Relaxed structures: CsRbK2Pt2Te4

In CsRbK2Pt2Te4, a fraction x of the Pt atoms was replaced by Pd. Every composition used one cell of 20 atoms with 4 of these sites, and the atoms and the lattice relaxed.

Cs2Rb2K4PdPt3Te8 (P1), relaxed in PBEsol:
20
Lattice="5.3501 7.1564 0.0025 -6.2497 3.5807 -5.2959 -6.2538 3.5874 5.3052" pbc="T T T"
K -3.57 7.153 -4.32
Te -0.63 6.355 -2.17
Te -6.518 7.964 -2.166
Te -4.699 4.319 -2.096
Pt -7.119 5.395 -2.132
Pd -0.039 8.932 -2.139
Te -2.457 10.001 -2.091
Rb -1.792 3.584 -0.01
Cs -3.576 7.155 -0.035
Rb -5.355 10.727 -0.015
K 0.904 7.141 0.944
K -8.048 7.172 0.936
K -6.266 3.608 0.991
Te -3.319 2.781 3.13
Te -3.844 11.553 3.129
Pt -2.719 5.356 3.169
Te -5.134 6.435 3.213
Te -2.015 7.898 3.209
Pt -4.429 8.972 3.171
Cs -6.262 3.595 5.253

Cs2Rb2K4PdPt3Te8 (P1), relaxed in r2SCAN:
20
Lattice="5.517 7.2642 0.0124 -6.3431 3.5514 -5.3292 -6.3595 3.582 5.3692" pbc="T T T"
K -3.584 7.186 -4.327
Te -0.575 6.411 -2.185
Te -6.604 7.967 -2.169
Te -4.778 4.317 -2.09
Pt -7.227 5.382 -2.127
Pd 0.04 9.012 -2.136
Te -2.411 10.079 -2.075
Rb -1.797 3.591 -0.018
Cs -3.586 7.186 -0.016
Rb -5.377 10.772 -0.001
K -6.371 3.604 1.025
K -8.161 7.182 0.966
K 0.976 7.218 0.964
Te -3.352 2.802 3.16
Pt -2.729 5.394 3.219
Pt -4.459 9.02 3.23
Te -3.845 11.618 3.177
Te -5.17 6.465 3.273
Te -2.018 7.955 3.27
Cs -0.844 10.844 5.331

CsRbK2PdPtTe4 (P1), relaxed in HSE06:
20
Lattice="5.5113 7.2697 0.0099 -6.3478 3.5645 -5.3537 -6.3638 3.5909 5.3907" pbc="T T T"
K -3.604 7.223 -4.328
Te -0.572 6.433 -2.191
Te -6.622 7.976 -2.184
Te -4.795 4.321 -2.107
Pt -7.226 5.392 -2.138
Pd 0.033 9.027 -2.145
Te -2.402 10.106 -2.092
Rb -1.796 3.586 -0.043
Cs -3.6 7.21 -0.043
Rb -5.396 10.798 -0.019
K -6.367 3.602 1.039
K -8.15 7.175 1.006
K 0.962 7.233 0.992
Te -3.335 2.812 3.177
Pd -2.731 5.405 3.222
Pt -4.478 9.04 3.239
Te -3.874 11.624 3.193
Te -5.166 6.484 3.275
Te -2.047 7.969 3.27
Cs -0.852 10.858 5.334

CsRbK2PdPtTe4 (P1), relaxed in PBEsol:
20
Lattice="5.3461 7.1605 0.0019 -6.2494 3.5864 -5.2897 -6.2588 3.5962 5.3072" pbc="T T T"
K -3.585 7.184 -4.295
Te -0.638 6.362 -2.167
Te -6.524 7.979 -2.167
Te -4.697 4.324 -2.091
Pt -7.112 5.402 -2.126
Pd -0.045 8.94 -2.135
Te -2.46 10.018 -2.081
Rb -1.786 3.573 -0.024
Cs -3.589 7.173 -0.045
Rb -5.367 10.744 -0.014
K -6.263 3.608 1.002
K -8.034 7.166 0.958
K 0.893 7.155 0.95
Te -3.316 2.787 3.13
Te -3.855 11.564 3.133
Pd -2.722 5.365 3.163
Te -5.138 6.443 3.216
Te -2.028 7.909 3.208
Pt -4.444 8.987 3.174
Cs -0.92 10.758 5.255

CsRbK2PdPtTe4 (P1), relaxed in r2SCAN:
20
Lattice="5.5115 7.2698 0.0161 -6.3436 3.5566 -5.3188 -6.367 3.5979 5.3744" pbc="T T T"
K -3.602 7.222 -4.296
Te -0.584 6.42 -2.177
Te -6.605 7.983 -2.165
Te -4.777 4.324 -2.08
Pt -7.222 5.391 -2.116
Pd 0.033 9.023 -2.124
Te -2.416 10.098 -2.057
Rb -1.793 3.579 -0.029
Cs -3.598 7.205 -0.017
Rb -5.392 10.791 0.007
K -6.369 3.608 1.042
K -8.15 7.178 0.996
K 0.961 7.235 0.977
Te -3.352 2.806 3.162
Pd -2.735 5.409 3.214
Pt -4.478 9.046 3.239
Te -3.861 11.638 3.189
Te -5.184 6.484 3.281
Te -2.033 7.979 3.274
Cs -0.854 10.86 5.338

Cs2Rb2K4Pd3PtTe8 (P1), relaxed in PBEsol:
20
Lattice="5.3385 7.1639 -0.0045 -6.2588 3.6065 -5.3025 -6.2537 3.596 5.2894" pbc="T T T"
K -3.591 7.194 -4.29
Pd -7.113 5.413 -2.151
Te -0.65 6.374 -2.186
Te -6.532 7.997 -2.19
Te -4.7 4.332 -2.098
Pt -0.059 8.951 -2.145
Te -2.473 10.037 -2.106
Rb -1.79 3.591 -0.05
Cs -3.588 7.191 -0.077
Rb -5.39 10.792 -0.048
K 0.861 7.19 0.942
K -8.042 7.185 0.954
K -0.904 10.741 0.989
Te -3.302 2.787 3.112
Pd -2.722 5.365 3.147
Pd -4.457 8.996 3.143
Te -3.861 11.57 3.11
Te -5.136 6.445 3.189
Te -2.041 7.912 3.193
Cs -0.908 10.754 5.228

Cs2Rb2K4Pd3PtTe8 (P1), relaxed in r2SCAN:
20
Lattice="5.5029 7.2758 -0.0097 -6.3662 3.6031 -5.361 -6.3527 3.5785 5.3285" pbc="T T T"
K -3.615 7.241 -4.329
Pd -7.228 5.412 -2.18
Te -0.606 6.453 -2.226
Te -6.619 8.021 -2.238
Pt 0.013 9.047 -2.172
Te -4.781 4.334 -2.116
Te -2.429 10.121 -2.129
Rb -1.802 3.621 -0.074
Cs -3.614 7.239 -0.086
Rb -5.422 10.867 -0.085
K -8.152 7.192 0.945
K 0.933 7.268 0.94
K -0.84 10.833 0.996
Te -3.337 2.795 3.123
Te -3.868 11.646 3.11
Pd -2.729 5.398 3.168
Te -5.179 6.47 3.216
Te -2.036 7.969 3.219
Pd -4.487 9.047 3.159
Cs -6.35 3.579 5.274

CsRbK2Pd2Te4 (C2), relaxed in HSE06:
{"group": "C2", "cell": {"a": 9.118, "b": 10.736, "c": 8.099, "beta": 116.45}, "sites": [["Cs", "2a", 0, 0.9924, 0], ["K", "2a", 0, 0.5978, 0], ["K", "2b", 0, 0.5933, 0.5], ["Pd", "4c", 0.0036, 0.2981, 0.7516], ["Rb", "2b", 0, 0.9928, 0.5], ["Te", "4c", 0.211, 0.3024, 0.1098], ["Te", "4c", 0.2112, 0.2938, 0.6019]]}

CsRbK2Pd2Te4 (C2), relaxed in PBEsol:
{"group": "C2", "cell": {"a": 8.931, "b": 10.589, "c": 8.044, "beta": 116.83}, "sites": [["Cs", "2a", 0, 0.9933, 0], ["K", "2a", 0, 0.5965, 0], ["K", "2b", 0, 0.5916, 0.5], ["Pd", "4c", 0.0048, 0.2977, 0.7523], ["Rb", "2b", 0, 0.9951, 0.5], ["Te", "4c", 0.2147, 0.3023, 0.1124], ["Te", "4c", 0.2149, 0.2942, 0.6029]]}

CsRbK2Pd2Te4 (C2), relaxed in r2SCAN:
{"group": "C2", "cell": {"a": 9.122, "b": 10.686, "c": 8.099, "beta": 116.45}, "sites": [["Cs", "2a", 0, 0.9938, 0], ["K", "2a", 0, 0.5978, 0], ["K", "2b", 0, 0.5914, 0.5], ["Pd", "4c", 0.0039, 0.2979, 0.7518], ["Rb", "2b", 0, 0.9934, 0.5], ["Te", "4c", 0.213, 0.3032, 0.111], ["Te", "4c", 0.2132, 0.2931, 0.6027]]}
